Computed properties of Ga3AlSeTeS4 (Cm)

Ga3AlSeTeS4 was derived from Ga3AlSeTe5 (Cm; itself made from Ga2Te3 by substitution) by replacing 80% of the Te by S in an ordered pattern.

The geometry is from r2SCAN (our DFT code, 500 eV cutoff) under symmetry constraints. Single-point runs followed with the hybrid HSE06 (our DFT code) and the hybrid HISS (our DFT code). Values from PBEsol (our DFT code) follow a separate relaxation.

Computing times, on virtual CPUs of a shared Intel Xeon server
Method | k-points | One run
r2SCAN (our DFT code) | 8×8×8 | 4.9 min on 6 CPUs
r2SCAN (VASP) | 8×8×8 | not given
PBEsol (our DFT code) | 8×8×8 | 2.6 min on 4 CPUs
HSE06 (our DFT code) | 5×5×5 | 6.1 min on 4 CPUs
HISS (our DFT code) | 5×5×5 | 4 min on 4 CPUs
One run is the wall time to compute the 10-atom cell from scratch, at fixed geometry with those k-points, plus any analysis of its bands, orbitals and charges, which differs between methods.

Spin-orbit coupling is left out of the properties listed below, though the crystal holds Te. The formation energy's elemental references include the S8 molecule. HISS is a doubly range-separated hybrid on PBE, with exact exchange only at middle range. The density of states is a broadened average over interpolated bands, and can be 20% or more from the value at the Fermi level itself.

The crystal is monoclinic, Cm (No. 8), with a = 12.996 Å, b = 3.744 Å, c = 10.879 Å, β = 114.6°. Its sites are Al 2a (0.6699, 0, 0.8386); Ga 2a (0.6595, 0, 0.3283), 2a (0.3397, 0, 0.1714), 2a (0.3323, 0, 0.6656); Se 2a (0.4988, 0, 0.1232); S 2a (0.1782, 0, 0.9670), 2a (0.8245, 0, 0.2909), 2a (0.1686, 0, 0.4612), 2a (0.8266, 0, 0.7925); Te 2a (0.5018, 0, 0.6114).

Its r2SCAN energy of mixing from Ga3AlSeTe5 and Ga3AlSeS5 in the Cm structure is +39 meV/atom.

Property | Method and value
Band gap (eV) | r2SCAN gives 0.09, HSE06 gives 0.52, PBEsol gives 0.00, HISS gives 0.82
Formation energy (eV/atom) | r2SCAN gives −0.787, PBEsol gives −0.638
Volume per atom (Å³) | r2SCAN gives 24.05, PBEsol gives 23.27
Density of states within 0.4 eV of E_F (states/eV per atom) | PBEsol gives 0.10